Crystal record: Ca2BiPO6 (Cmc21)

This crystal was modelled from Ca2BiAsO6 (Cmc21) by replacing As by P.

Method
Structure relaxed by r2SCAN in the program VASP. Also run on that structure: the hybrid HSE06 (VASP). Relaxed separately: PBEsol (VASP).

Computing times, on virtual CPUs of a shared Intel Xeon server
Method | k-points | One run
r2SCAN (VASP) | 3×3×4 | 4.9 min on 2 CPUs
PBEsol (VASP) | 3×3×4 | 4.1 min on 1 CPU
r2SCAN+D4 (VASP) | 3×3×4 | 11 min on 1 CPU
OFR2 (VASP) | 3×3×4 | 3.5 min on 2 CPUs
HSE06 (VASP) | 2×2×2 | 5.3 min on 8 CPUs
HSE06+BSE (VASP) | 3×3×4 | 20 min on 16 CPUs
One run is the wall time to compute the 20-atom cell from scratch, at fixed geometry with those k-points, plus any analysis of its bands, orbitals and charges, which differs between methods. The time of a method with +BSE in its name includes its semilocal bands and screening, but not the run whose gap it borrows.

Spin-orbit coupling is left out of the properties listed below, though the crystal holds Bi. The formation energy's elemental references include orthorhombic P.

Properties
Band gap (eV): r2SCAN gives 4.00, HSE06 gives 4.75, PBEsol gives 3.55
Formation energy (eV/atom): r2SCAN gives −2.748, PBEsol gives −2.605
Volume per atom (Å³): r2SCAN gives 14.13, PBEsol gives 13.94
Mean static permittivity: PBEsol gives 12.2
Bulk modulus (GPa): r2SCAN gives 73, PBEsol gives 72
Harmonic-mean electron mass (m_e): r2SCAN gives 0.936, PBEsol gives 0.926

In r2SCAN the gap is nearly direct; the valence edge is mainly O p; the conduction edge is mainly Bi p. Excitons were added by the Bethe-Salpeter equation (HSE06+BSE, in VASP), on PBEsol bands moved rigidly to the gap of HSE06. In tests, such excitons' binding energies lay up to 35% above those of published calculations. The ions are held still. In a polar crystal their screening weakens the real binding, at times severalfold if it is well under 1 eV. The equation's k-mesh and limited bands can put its refractive index 5% off, or 10% near the absorption edge. HSE06's gap is often 1 to 3 eV too narrow in a wide-gap crystal, and about 1 eV in a thin film, which puts the excitons too low by as much, and an index up to 15% too high. In HSE06+BSE, the lowest direct exciton's binding energy is 1.01 eV, the lowest bright exciton's energy is 3.93 eV and the mean refractive index at 589 nm is 2.02. The binding energy counts from the smallest direct gap, and that exciton is dark or weak.

Stability
At 0 K, PBEsol finds no imaginary vibration at the zone centre.

Structure
data_Ca2BiPO6
_symmetry_space_group_name_H-M 'Cmc21'
_symmetry_Int_Tables_number 36
_cell_length_a 8.767
_cell_length_b 11.761
_cell_length_c 5.482
_cell_angle_alpha 90
_cell_angle_beta 90
_cell_angle_gamma 90
loop_
_atom_site_label
_atom_site_fract_x
_atom_site_fract_y
_atom_site_fract_z
O1 0 0.0609 0.664
O2 0 0.1765 0.2654
O3 0.1534 0.4985 0.2499
O4 0.3552 0.2582 0.1407
Ca1 0.3046 0.3913 0.4987
P1 0 0.181 0.5455
Bi1 0 0.5925 0.4905

Ca has 7 O at 2.28 to 2.78 Å; Bi has 4 O at 2.18 to 2.23 Å; P has 4 O at 1.54 to 1.55 Å.